Crystal record: Ni3WB4 (Cm)

This crystal was built from WB (Cmcm) by replacing 75% of the W by Ni in an ordered pattern.

The geometry is from r2SCAN (our DFT code, 500 eV cutoff) under symmetry constraints. Values from the hybrid HSE06 (our DFT code) and PBEsol (our DFT code) follow a separate relaxation.

Computing times, on virtual CPUs of a shared AMD EPYC server
Method | k-points | One run
r2SCAN (our DFT code) | 9×9×9 | 2 min on 1 CPU
PBEsol (our DFT code) | 9×9×9 | 70 s on 1 CPU
r2SCAN+rVV10 (our DFT code) | 9×9×9 | 59 s on 1 CPU
HSE06 (our DFT code) | 7×7×7 | 2.1 min on 2 CPUs
RPA@r2SCAN (VASP) | n/a | not given
One run is the wall time to compute the 8-atom cell from scratch, at fixed geometry with those k-points, plus any analysis of its bands, orbitals and charges, which differs between methods. The RPA's time for a cell covers about twenty starts of its program, on the primitive cell and several k-meshes, which count as one run.

The properties listed below are for a state with no moment on Ni. HSE06 tends to make a metal's bands too wide and its moments too large, so a GGA is often nearer to measurement. The density of states is a broadened average over interpolated bands, and can be 20% or more from the value at the Fermi level itself.

data_Ni3WB4
_symmetry_space_group_name_H-M 'Cm'
_symmetry_Int_Tables_number 8
_cell_length_a 6.115
_cell_length_b 5.948
_cell_length_c 4.144
_cell_angle_alpha 90
_cell_angle_beta 112.09
_cell_angle_gamma 90
loop_
_atom_site_label
_atom_site_fract_x
_atom_site_fract_y
_atom_site_fract_z
B1 0.4067 0.25 0.1284
B2 0.3372 0 0.8569
B3 0.8371 0 0.8591
Ni1 0.0589 0.2392 0.718
Ni2 0.2 0 0.3041
W1 0.6946 0 0.2871

Property | r2SCAN | HSE06 | PBEsol
Formation energy (eV/atom) | −0.177 | −0.171 | −0.232
Volume per atom (Å³) | 8.73 | 8.67 | 8.66
Bulk modulus (GPa) | n/a | n/a | 288
Density of states within 0.4 eV of E_F (states/eV per atom) | 0.40 | 0.28 | 0.42
Shear modulus (GPa) | n/a | n/a | 97
Debye temperature from elasticity (K) | n/a | n/a | 516

It has no band gap in r2SCAN, and the states at the Fermi level are mainly Ni d, W d and B p. It has none in HSE06 either.

At 0 K, r2SCAN finds no imaginary vibration at the zone centre. Its r2SCAN energy of mixing from WB and NiB in the Cmcm structure is +99 meV/atom. The RPA's numerical error is about 5 meV per atom in a crystal with a clear gap and 15 in one without, or at times three times that, so it doesn't resolve smaller differences. Its formation energies count from magnetic elements whose own energies can be 0.1 to 0.2 eV per atom off. Between two structures, the frozen 4f shell of W can add up to 5 meV per atom for each 1% by which their volumes differ. In RPA@r2SCAN (VASP), at the r2SCAN geometry, this crystal's formation energy from the elements is −0.126 eV/atom, and its energy of mixing from WB and NiB in the Cmcm structure is 79.5 meV/atom.